KSrP (F-43m)

The starting structure is a calculated one from the Alexandria database (agm003160380).

Method
The geometry is from r2SCAN (VASP, 450 eV cutoff) under symmetry constraints. Single-point runs followed with G0W0@HSE06 (VASP).

Computing times, on virtual CPUs of a shared Intel Xeon server
Method | k-points | One run
r2SCAN (VASP) | 7×7×7 | not given
TASK (GPAW) | 7×7×7 | 28 s on 2 CPUs
MS2 (GPAW) | 7×7×7 | 50 s on 2 CPUs
HSE06 (VASP) | 3×3×3 | not given
RS-DDH (VASP) | 4×4×4 | not given
G0W0@HSE06 (VASP) | 4×4×4 | not given
QSGW (VASP) | 2×2×2 | not given
RPA@r2SCAN (VASP) | n/a | not given
One run is the wall time to compute the 3-atom cell from scratch, at fixed geometry with those k-points, plus any analysis of its bands, orbitals and charges, which differs between methods. One run of RS-DDH (VASP) leaves out the run for its permittivity. Semilocal runs correct the energies, forces and stresses of HSE06 (VASP) for a coarse k-mesh, and a single run's time leaves them out. The RPA's time for a cell covers about twenty starts of its program, on the primitive cell and several k-meshes, which count as one run.

The G0W0@HSE06 gap is rough, as its basis and k-mesh aren't fully converged. The formation energy's elemental references include orthorhombic P. A mobility here is the drift mobility that phonons alone allow, with no impurities, defects or alloy disorder; a Hall mobility can be 0.6 to 2 times that. It is from the Boltzmann equation at the r2SCAN geometry, with bands fitted to a separate HSE06 run and spin–orbit coupling added. The phonons and couplings are PBEsol's, as the program for them takes no meta-GGA. The phonons are adjusted to match the speeds of sound and zone-centre vibrations of r2SCAN (VASP), and PBEsol's permittivity is lowered by a rule tuned to measured ones. In tests with r2SCAN the mobility was 0.7 to 1.2 times the highest measured one for the purest crystals (Si, Ge, GaAs and InP). Across 33 crystals this ratio was typically 1.3, as it was with PBEsol, and between 0.8 and 5 in four cases out of five. A change of under about 10% can be numerical.

Structure
data_KSrP
_symmetry_space_group_name_H-M 'F-43m'
_symmetry_Int_Tables_number 216
_cell_length_a 7.41
_cell_length_b 7.41
_cell_length_c 7.41
_cell_angle_alpha 90
_cell_angle_beta 90
_cell_angle_gamma 90
loop_
_atom_site_label
_atom_site_fract_x
_atom_site_fract_y
_atom_site_fract_z
P1 0.25 0.25 0.25
K1 0 0 0
Sr1 0 0 0.5

Stability
At 0 K, r2SCAN finds no imaginary vibration at the zone centre. The RPA's numerical error is about 5 meV per atom in a crystal with a clear gap and 15 in one without, or at times three times that, so it doesn't resolve smaller differences. In RPA@r2SCAN (VASP), at the r2SCAN geometry, this crystal's formation energy from the elements is −0.800 eV/atom.

Properties
Property | r2SCAN | G0W0@HSE06
Band gap (eV) | 1.67 | 2.40
Formation energy (eV/atom) | −0.831 | n/a
Volume per atom (Å³) | 33.91 | n/a
Electron mobility at 300 K (mean over directions), in cm²/(V s) | 157 | n/a

In r2SCAN the gap is indirect; the valence edge is mainly P p; the conduction edge is mainly P s and Sr s. QSGW tends to overestimate gaps. The self-consistent QSGW in the program VASP gives a band gap of 2.55 eV.